Relaxed structures: BaCa2NP

Hydrostatic pressure was applied to BaCa2NP. The atoms and the lattice relaxed at each pressure.

BaCa2NP (P4/mmm), unstable to distortion according to a learned potential, relaxed in LDA (Quantum ESPRESSO):
{"group": "P4/mmm", "cell": {"a": 4.699, "c": 5.255}, "sites": [["Ba", "1a", 0, 0, 0], ["Ca", "2e", 0, 0.5, 0.5], ["N", "1b", 0, 0, 0.5], ["P", "1c", 0.5, 0.5, 0]]}

BaCa2NP (P4/mmm), unstable to distortion according to a learned potential, relaxed in TPSS (VASP):
{"group": "P4/mmm", "cell": {"a": 4.815, "c": 5.349}, "sites": [["Ba", "1a", 0, 0, 0], ["Ca", "2e", 0, 0.5, 0.5], ["N", "1b", 0, 0, 0.5], ["P", "1c", 0.5, 0.5, 0]]}

BaCa2NP (P4/mmm), unstable to distortion according to a learned potential, relaxed in OFR2 (VASP):
{"group": "P4/mmm", "cell": {"a": 4.762, "c": 5.288}, "sites": [["Ba", "1a", 0, 0, 0], ["Ca", "2e", 0, 0.5, 0.5], ["N", "1b", 0, 0, 0.5], ["P", "1c", 0.5, 0.5, 0]]}

BaCa2NP (P4/mmm), unstable to distortion according to a learned potential, relaxed in HSE06 (VASP):
{"group": "P4/mmm", "cell": {"a": 4.796, "c": 5.332}, "sites": [["Ba", "1a", 0, 0, 0], ["Ca", "2e", 0, 0.5, 0.5], ["N", "1b", 0, 0, 0.5], ["P", "1c", 0.5, 0.5, 0]]}

BaCa2NP (P4/mmm), unstable to distortion according to a learned potential, relaxed in HSE12s (VASP):
{"group": "P4/mmm", "cell": {"a": 4.792, "c": 5.323}, "sites": [["Ba", "1a", 0, 0, 0], ["Ca", "2e", 0, 0.5, 0.5], ["N", "1b", 0, 0, 0.5], ["P", "1c", 0.5, 0.5, 0]]}

BaCa2NP (P4/mmm), at 1.5 GPa, relaxed in r2SCAN (VASP) (doubtful):
{"group": "P4/mmm", "cell": {"a": 4.769, "c": 5.285}, "sites": [["Ba", "1a", 0, 0, 0], ["Ca", "2e", 0, 0.5, 0.5], ["N", "1b", 0, 0, 0.5], ["P", "1c", 0.5, 0.5, 0]]}

BaCa2NP (P4/mmm), at 1.5 GPa, relaxed in PBEsol (ABINIT):
{"group": "P4/mmm", "cell": {"a": 4.711, "c": 5.271}, "sites": [["Ba", "1a", 0, 0, 0], ["Ca", "2e", 0, 0.5, 0.5], ["N", "1b", 0, 0, 0.5], ["P", "1c", 0.5, 0.5, 0]]}

BaCa2NP (P4/mmm), at 1.5 GPa, relaxed in LDA (Quantum ESPRESSO):
{"group": "P4/mmm", "cell": {"a": 4.666, "c": 5.203}, "sites": [["Ba", "1a", 0, 0, 0], ["Ca", "2e", 0, 0.5, 0.5], ["N", "1b", 0, 0, 0.5], ["P", "1c", 0.5, 0.5, 0]]}

BaCa2NP (P4/mmm), at 1.5 GPa, relaxed in TPSS (VASP):
{"group": "P4/mmm", "cell": {"a": 4.777, "c": 5.293}, "sites": [["Ba", "1a", 0, 0, 0], ["Ca", "2e", 0, 0.5, 0.5], ["N", "1b", 0, 0, 0.5], ["P", "1c", 0.5, 0.5, 0]]}

BaCa2NP (P4/mmm), at 1.5 GPa, relaxed in OFR2 (VASP):
{"group": "P4/mmm", "cell": {"a": 4.727, "c": 5.239}, "sites": [["Ba", "1a", 0, 0, 0], ["Ca", "2e", 0, 0.5, 0.5], ["N", "1b", 0, 0, 0.5], ["P", "1c", 0.5, 0.5, 0]]}

BaCa2NP (P4/mmm), at 1.5 GPa, relaxed in HSE06 (VASP):
{"group": "P4/mmm", "cell": {"a": 4.76, "c": 5.281}, "sites": [["Ba", "1a", 0, 0, 0], ["Ca", "2e", 0, 0.5, 0.5], ["N", "1b", 0, 0, 0.5], ["P", "1c", 0.5, 0.5, 0]]}

BaCa2NP (P4/mmm), at 1.5 GPa, relaxed in HSE12s (VASP):
{"group": "P4/mmm", "cell": {"a": 4.757, "c": 5.273}, "sites": [["Ba", "1a", 0, 0, 0], ["Ca", "2e", 0, 0.5, 0.5], ["N", "1b", 0, 0, 0.5], ["P", "1c", 0.5, 0.5, 0]]}

BaCa2NP (P4/mmm), at 3 GPa, relaxed in r2SCAN (VASP) (doubtful):
{"group": "P4/mmm", "cell": {"a": 4.736, "c": 5.237}, "sites": [["Ba", "1a", 0, 0, 0], ["Ca", "2e", 0, 0.5, 0.5], ["N", "1b", 0, 0, 0.5], ["P", "1c", 0.5, 0.5, 0]]}

BaCa2NP (P4/mmm), at 3 GPa, relaxed in PBEsol (ABINIT):
{"group": "P4/mmm", "cell": {"a": 4.679, "c": 5.217}, "sites": [["Ba", "1a", 0, 0, 0], ["Ca", "2e", 0, 0.5, 0.5], ["N", "1b", 0, 0, 0.5], ["P", "1c", 0.5, 0.5, 0]]}

BaCa2NP (P4/mmm), at 3 GPa, relaxed in LDA (Quantum ESPRESSO):
{"group": "P4/mmm", "cell": {"a": 4.636, "c": 5.156}, "sites": [["Ba", "1a", 0, 0, 0], ["Ca", "2e", 0, 0.5, 0.5], ["N", "1b", 0, 0, 0.5], ["P", "1c", 0.5, 0.5, 0]]}

BaCa2NP (P4/mmm), at 3 GPa, relaxed in TPSS (VASP):
{"group": "P4/mmm", "cell": {"a": 4.743, "c": 5.245}, "sites": [["Ba", "1a", 0, 0, 0], ["Ca", "2e", 0, 0.5, 0.5], ["N", "1b", 0, 0, 0.5], ["P", "1c", 0.5, 0.5, 0]]}

BaCa2NP (P4/mmm), at 3 GPa, relaxed in OFR2 (VASP):
{"group": "P4/mmm", "cell": {"a": 4.694, "c": 5.194}, "sites": [["Ba", "1a", 0, 0, 0], ["Ca", "2e", 0, 0.5, 0.5], ["N", "1b", 0, 0, 0.5], ["P", "1c", 0.5, 0.5, 0]]}

BaCa2NP (P4/mmm), at 3 GPa, relaxed in HSE06 (VASP):
{"group": "P4/mmm", "cell": {"a": 4.727, "c": 5.236}, "sites": [["Ba", "1a", 0, 0, 0], ["Ca", "2e", 0, 0.5, 0.5], ["N", "1b", 0, 0, 0.5], ["P", "1c", 0.5, 0.5, 0]]}

BaCa2NP (P4/mmm), at 3 GPa, relaxed in HSE12s (VASP):
{"group": "P4/mmm", "cell": {"a": 4.724, "c": 5.23}, "sites": [["Ba", "1a", 0, 0, 0], ["Ca", "2e", 0, 0.5, 0.5], ["N", "1b", 0, 0, 0.5], ["P", "1c", 0.5, 0.5, 0]]}

BaCa2NP (P4/mmm), at 4.5 GPa, relaxed in r2SCAN (VASP) (doubtful):
{"group": "P4/mmm", "cell": {"a": 4.705, "c": 5.195}, "sites": [["Ba", "1a", 0, 0, 0], ["Ca", "2e", 0, 0.5, 0.5], ["N", "1b", 0, 0, 0.5], ["P", "1c", 0.5, 0.5, 0]]}

BaCa2NP (P4/mmm), at 4.5 GPa, relaxed in PBEsol (ABINIT):
{"group": "P4/mmm", "cell": {"a": 4.649, "c": 5.172}, "sites": [["Ba", "1a", 0, 0, 0], ["Ca", "2e", 0, 0.5, 0.5], ["N", "1b", 0, 0, 0.5], ["P", "1c", 0.5, 0.5, 0]]}

BaCa2NP (P4/mmm), at 4.5 GPa, relaxed in LDA (Quantum ESPRESSO):
{"group": "P4/mmm", "cell": {"a": 4.609, "c": 5.116}, "sites": [["Ba", "1a", 0, 0, 0], ["Ca", "2e", 0, 0.5, 0.5], ["N", "1b", 0, 0, 0.5], ["P", "1c", 0.5, 0.5, 0]]}

BaCa2NP (P4/mmm), at 4.5 GPa, relaxed in TPSS (VASP):
{"group": "P4/mmm", "cell": {"a": 4.712, "c": 5.197}, "sites": [["Ba", "1a", 0, 0, 0], ["Ca", "2e", 0, 0.5, 0.5], ["N", "1b", 0, 0, 0.5], ["P", "1c", 0.5, 0.5, 0]]}

BaCa2NP (P4/mmm), at 4.5 GPa, relaxed in OFR2 (VASP):
{"group": "P4/mmm", "cell": {"a": 4.665, "c": 5.151}, "sites": [["Ba", "1a", 0, 0, 0], ["Ca", "2e", 0, 0.5, 0.5], ["N", "1b", 0, 0, 0.5], ["P", "1c", 0.5, 0.5, 0]]}

BaCa2NP (P4/mmm), at 4.5 GPa, relaxed in HSE06 (VASP):
{"group": "P4/mmm", "cell": {"a": 4.696, "c": 5.197}, "sites": [["Ba", "1a", 0, 0, 0], ["Ca", "2e", 0, 0.5, 0.5], ["N", "1b", 0, 0, 0.5], ["P", "1c", 0.5, 0.5, 0]]}

BaCa2NP (P4/mmm), at 4.5 GPa, relaxed in HSE12s (VASP):
{"group": "P4/mmm", "cell": {"a": 4.694, "c": 5.191}, "sites": [["Ba", "1a", 0, 0, 0], ["Ca", "2e", 0, 0.5, 0.5], ["N", "1b", 0, 0, 0.5], ["P", "1c", 0.5, 0.5, 0]]}

BaCa2NP (P4/mmm), at 6 GPa, relaxed in r2SCAN (VASP) (doubtful):
{"group": "P4/mmm", "cell": {"a": 4.677, "c": 5.156}, "sites": [["Ba", "1a", 0, 0, 0], ["Ca", "2e", 0, 0.5, 0.5], ["N", "1b", 0, 0, 0.5], ["P", "1c", 0.5, 0.5, 0]]}

BaCa2NP (P4/mmm), at 6 GPa, relaxed in PBEsol (ABINIT):
{"group": "P4/mmm", "cell": {"a": 4.621, "c": 5.131}, "sites": [["Ba", "1a", 0, 0, 0], ["Ca", "2e", 0, 0.5, 0.5], ["N", "1b", 0, 0, 0.5], ["P", "1c", 0.5, 0.5, 0]]}

BaCa2NP (P4/mmm), at 6 GPa, relaxed in LDA (Quantum ESPRESSO):
{"group": "P4/mmm", "cell": {"a": 4.583, "c": 5.078}, "sites": [["Ba", "1a", 0, 0, 0], ["Ca", "2e", 0, 0.5, 0.5], ["N", "1b", 0, 0, 0.5], ["P", "1c", 0.5, 0.5, 0]]}

BaCa2NP (P4/mmm), at 6 GPa, relaxed in TPSS (VASP):
{"group": "P4/mmm", "cell": {"a": 4.684, "c": 5.154}, "sites": [["Ba", "1a", 0, 0, 0], ["Ca", "2e", 0, 0.5, 0.5], ["N", "1b", 0, 0, 0.5], ["P", "1c", 0.5, 0.5, 0]]}

BaCa2NP (P4/mmm), at 6 GPa, relaxed in OFR2 (VASP):
{"group": "P4/mmm", "cell": {"a": 4.638, "c": 5.107}, "sites": [["Ba", "1a", 0, 0, 0], ["Ca", "2e", 0, 0.5, 0.5], ["N", "1b", 0, 0, 0.5], ["P", "1c", 0.5, 0.5, 0]]}

BaCa2NP (P4/mmm), at 6 GPa, relaxed in HSE06 (VASP):
{"group": "P4/mmm", "cell": {"a": 4.669, "c": 5.161}, "sites": [["Ba", "1a", 0, 0, 0], ["Ca", "2e", 0, 0.5, 0.5], ["N", "1b", 0, 0, 0.5], ["P", "1c", 0.5, 0.5, 0]]}

BaCa2NP (P4/mmm), at 6 GPa, relaxed in HSE12s (VASP):
{"group": "P4/mmm", "cell": {"a": 4.667, "c": 5.157}, "sites": [["Ba", "1a", 0, 0, 0], ["Ca", "2e", 0, 0.5, 0.5], ["N", "1b", 0, 0, 0.5], ["P", "1c", 0.5, 0.5, 0]]}
